Relaxed structures: HfC

In HfC, one C atom in 16 (site 2 of 2) was replaced by B or N. All runs used one cell of 32 atoms, in which the atoms and the lattice relaxed.

HfC (P63mc), relaxed in PBE (VASP):
{"group": "P6_3mc", "cell": {"a": 3.664, "c": 10.823}, "sites": [["C", "2a", 0, 0, 0.0092], ["C", "2b", "1/3", "2/3", 0.7534], ["Hf", "2a", 0, 0, 0.3054], ["Hf", "2b", "1/3", "2/3", 0.556]]}

B substituting for C (site 2 of 2) in HfC (P63mc), 1 in 16, relaxed in PBE (VASP):
{"group": "P3m1", "cell": {"a": 7.648, "c": 9.498}, "sites": [["B", "1a", 0, 0, 0.5322], ["C", "1a", 0, 0, 0.0337], ["C", "1b", "1/3", "2/3", 0.2699], ["C", "1c", "2/3", "1/3", 0.7687], ["C", "3d", 0.1675, 0.335, 0.7702], ["C", "3d", 0.3353, 0.1676, 0.2678], ["C", "3d", 0.5001, 0.0002, 0.0342], ["C", "3d", 0.5003, 0.0006, 0.5339], ["Hf", "1a", 0, 0, 0.2819], ["Hf", "1a", 0, 0, 0.7851], ["Hf", "1b", "1/3", "2/3", 0.0383], ["Hf", "1c", "2/3", "1/3", 0.5386], ["Hf", "3d", 0.1703, 0.3405, 0.5391], ["Hf", "3d", 0.3334, 0.1667, 0.0388], ["Hf", "3d", 0.5001, 0.0003, 0.7829], ["Hf", "3d", 0.5004, 0.0008, 0.2808]]}

N substituting for C (site 2 of 2) in HfC (P63mc), 1 in 16, spin-polarized, relaxed in PBE (VASP):
{"group": "P3m1", "cell": {"a": 7.334, "c": 10.706}, "sites": [["C", "1a", 0, 0, 0.0184], ["C", "1b", "1/3", "2/3", 0.2538], ["C", "1c", "2/3", "1/3", 0.7527], ["C", "3d", 0.0003, 0.5001, 0.0085], ["C", "3d", 0.0028, 0.5014, 0.5144], ["C", "3d", 0.1639, 0.3279, 0.7519], ["C", "3d", 0.3346, 0.1673, 0.2557], ["Hf", "1a", 0, 0, 0.2981], ["Hf", "1a", 0, 0, 0.8126], ["Hf", "1b", "1/3", "2/3", 0.0543], ["Hf", "1c", "2/3", "1/3", 0.5549], ["Hf", "3d", 0.0015, 0.5008, 0.3059], ["Hf", "3d", 0.164, 0.328, 0.5538], ["Hf", "3d", 0.3362, 0.1681, 0.0557], ["Hf", "3d", 0.5002, 0.0005, 0.802], ["N", "1a", 0, 0, 0.5029]]}
